Relaxed structures: Al4AsSb3

In Al4AsSb3, every Sb atom was replaced by N or P. Each began in the structure of Al4AsSb3, and the atoms and the lattice relaxed within its symmetry.

Al4AsSb3 (P3m1), relaxed in PBEsol (VASP):
{"group": "P3m1", "cell": {"a": 4.266, "c": 14.049}, "sites": [["Al", "1a", 0, 0, 0.2467], ["Al", "1a", 0, 0, 0.762], ["Al", "1c", "2/3", "1/3", 0.504], ["Al", "1c", "2/3", "1/3", 0.9889], ["As", "1a", 0, 0, 0.9385], ["Sb", "1a", 0, 0, 0.4368], ["Sb", "1c", "2/3", "1/3", 0.1794], ["Sb", "1c", "2/3", "1/3", 0.694]]}

Al4AsN3 (P3m1), unstable to distortion according to a learned potential, relaxed in PBEsol (VASP):
{"group": "P3m1", "cell": {"a": 3.051, "c": 13.154}, "sites": [["Al", "1a", 0, 0, 0.2948], ["Al", "1a", 0, 0, 0.6792], ["Al", "1c", "2/3", "1/3", 0.1013], ["Al", "1c", "2/3", "1/3", 0.4864], ["As", "1a", 0, 0, 0.872], ["N", "1a", 0, 0, 0.4387], ["N", "1c", "2/3", "1/3", 0.2474], ["N", "1c", "2/3", "1/3", 0.6305]]}
